Tetragonal Ba3Hf2Te7 from first principles

Ba3Hf2Te7 was modelled from Ba3Zr2Te7 (I4/mmm; itself made from Ba3Zr2S7 by substitution) by replacing Zr by Hf.

We optimised the atoms and lattice with plane-wave PBEsol, keeping the symmetry. For comparison we relaxed it with the machine-learned potential PET-MAD-S 1.6 and r2SCAN+D3(BJ)-ATM.

Computing times, on virtual CPUs of a shared Intel Xeon (Granite Rapids) server
Method | k-points | One run
PBEsol | 5×5×5 | 37 s on 1 CPU
r2SCAN+D3(BJ)-ATM | 5×5×5 | 2 min on 1 CPU
PET-MAD-S 1.6 | n/a | under 1 s on 1 CPU
One run is the wall time to compute the 12-atom cell from scratch, at fixed geometry with those k-points, plus any analysis of its bands, orbitals and charges, which differs between methods.

A machine-learned potential finds that this structure, once disturbed, distorts and gains at least 45 meV per atom. The density of states is a broadened average over interpolated bands, and can be 20% or more from the value at the Fermi level itself. The orbitals' densities at the program's own Fermi level add up to more than the PBEsol density of states. Two such values in three are over 10% too low, and some by half. A review of the runs doubts the density of states, as the average over energy may be centred away from the program's own Fermi level.

Method | Formation energy (eV/atom) | Volume per atom (Å³) | Bulk modulus (GPa) | Density of states within 0.4 eV of E_F (states/eV per atom)
PBEsol | −1.188 | 35.58 | n/a | 0.16
PET-MAD-S 1.6 | −1.470 | 37.06 | 42 | n/a
r2SCAN+D3(BJ)-ATM | −1.432 | 36.78 | n/a | 0.10

It has no band gap in PBEsol, and the states at the Fermi level are mainly Te p.

At 0 K, PET-MAD-S 1.6 finds it unstable, with imaginary vibration at the zone centre (down to 33i cm⁻¹).

data_Ba3Hf2Te7
_symmetry_space_group_name_H-M 'I4/mmm'
_symmetry_Int_Tables_number 139
_cell_length_a 5.527
_cell_length_b 5.527
_cell_length_c 27.959
_cell_angle_alpha 90
_cell_angle_beta 90
_cell_angle_gamma 90
loop_
_atom_site_label
_atom_site_fract_x
_atom_site_fract_y
_atom_site_fract_z
Hf1 0 0 0.3951
Te1 0 0.5 0.0942
Te2 0 0 0.5
Te3 0 0 0.2964
Ba1 0 0 0.1753
Ba2 0 0 0